Relaxed structures: NbAu2Zn3

Films of NbAu2Zn3 with (101) faces were cut to different thicknesses. Each has the bulk's composition, and bare surfaces. Indices refer to the conventional cell of the ordered crystal (P4/mmm). On the tetragonal axes of the simpler crystal in which Nb and Au aren't told apart, (101) is of the type {301}. The in-plane lattice was held at the bulk's, and all atoms relaxed.

The (101) surface of NbAu2Zn3 (P4/mmm), 5.5 Å film, relaxed in r2SCAN:
12
Lattice="11.7791 0 0 0 2.8745 0 0 0 17.6298" pbc="T T F"
Zn 1.297 1.437 6.529
Au 7.602 0 6.808
Nb 10.805 0 7.504
Zn 5.506 1.437 7.543
Au 3.279 0 7.588
Zn 8.704 1.437 8.632
Zn 0.981 1.437 8.997
Au 6.405 0 10.042
Nb 10.658 0 10.126
Zn 4.178 1.437 10.087
Au 2.082 0 10.822
Zn 8.388 1.437 11.101

The (101) surface of NbAu2Zn3 (P4/mmm), 5.5 Å film, relaxed in PBEsol:
12
Lattice="11.7174 0 0 0 2.8523 0 0 0 17.6298" pbc="T T F"
Zn 1.268 1.426 6.499
Au 7.598 0 6.813
Nb 10.732 0 7.517
Au 3.239 0 7.631
Zn 5.491 1.426 7.575
Zn 8.63 1.426 8.678
Zn 1.003 1.426 8.952
Au 6.395 0 9.999
Nb 10.62 0 10.113
Zn 4.143 1.426 10.055
Au 2.036 0 10.817
Zn 8.366 1.426 11.131

The (101) surface of NbAu2Zn3 (P4/mmm), 8.3 Å film, relaxed in r2SCAN:
18
Lattice="11.7791 0 0 0 2.8745 0 0 0 20.3967" pbc="T T F"
Au 8.286 0 6.384
Zn 1.616 1.437 6.776
Au 3.818 0 6.998
Zn 6.034 1.437 6.976
Nb 11.063 0 7.541
Zn 8.715 1.437 8.502
Zn 0.906 1.437 9.292
Au 6.532 0 9.482
Nb 10.383 0 10.198
Zn 4.493 1.437 10.198
Au 2.454 0 10.915
Zn 8.081 1.437 11.105
Zn 0.271 1.437 11.895
Nb 9.702 0 12.856
Au 5.168 0 13.399
Zn 2.952 1.437 13.421
Zn 7.37 1.437 13.621
Au 0.7 0 14.012

The (101) surface of NbAu2Zn3 (P4/mmm), 8.3 Å film, relaxed in PBEsol:
18
Lattice="11.7174 0 0 0 2.8523 0 0 0 20.3967" pbc="T T F"
Au 8.157 0 6.408
Zn 1.654 1.426 6.894
Zn 5.95 1.426 7.048
Nb 10.99 0 7.556
Au 3.772 0 7.687
Zn 8.691 1.426 8.489
Zn 0.892 1.426 9.315
Au 6.523 0 9.471
Nb 10.328 0 10.198
Zn 4.47 1.426 10.198
Au 2.416 0 10.926
Zn 8.047 1.426 11.082
Zn 0.248 1.426 11.907
Au 5.167 0 12.71
Nb 9.667 0 12.84
Zn 2.989 1.426 13.348
Zn 7.285 1.426 13.503
Au 0.782 0 13.989

The (101) surface of NbAu2Zn3 (P4/mmm), 11.1 Å film, relaxed in r2SCAN:
24
Lattice="11.7791 0 0 0 2.8745 0 0 0 23.1635" pbc="T T F"
Au 8.558 0 6.347
Zn 6.284 1.437 6.797
Zn 1.816 1.437 7.037
Au 4.039 0 7.213
Nb 11.182 0 7.657
Zn 8.789 1.437 8.529
Au 6.539 0 9.284
Zn 0.994 1.437 9.538
Zn 4.293 1.437 9.59
Nb 10.442 0 10.229
Au 2.655 0 11.067
Zn 8.02 1.437 11.073
Au 5.633 0 12.096
Zn 0.268 1.437 12.09
Nb 9.625 0 12.934
Zn 3.995 1.437 13.573
Zn 7.295 1.437 13.625
Au 1.749 0 13.88
Zn 11.278 1.437 14.634
Nb 8.885 0 15.507
Au 4.249 0 15.951
Zn 6.472 1.437 16.127
Zn 2.004 1.437 16.367
Au 11.509 0 16.817

The (101) surface of NbAu2Zn3 (P4/mmm), 11.1 Å film, relaxed in PBEsol:
24
Lattice="11.7174 0 0 0 2.8523 0 0 0 23.1635" pbc="T T F"
Au 8.604 0 6.35
Zn 6.33 1.426 6.8
Zn 1.868 1.426 7.109
Au 4.089 0 7.338
Nb 11.184 0 7.711
Zn 8.79 1.426 8.529
Au 6.536 0 9.224
Zn 1.031 1.426 9.59
Zn 4.281 1.426 9.692
Nb 10.396 0 10.257
Zn 7.979 1.426 11.047
Au 2.64 0 11.193
Au 5.605 0 11.971
Zn 0.266 1.426 12.116
Nb 9.566 0 12.906
Zn 3.964 1.426 13.472
Zn 7.213 1.426 13.573
Au 1.709 0 13.939
Zn 11.172 1.426 14.634
Nb 8.778 0 15.453
Au 4.156 0 15.825
Zn 6.376 1.426 16.055
Zn 1.915 1.426 16.363
Au 11.358 0 16.814
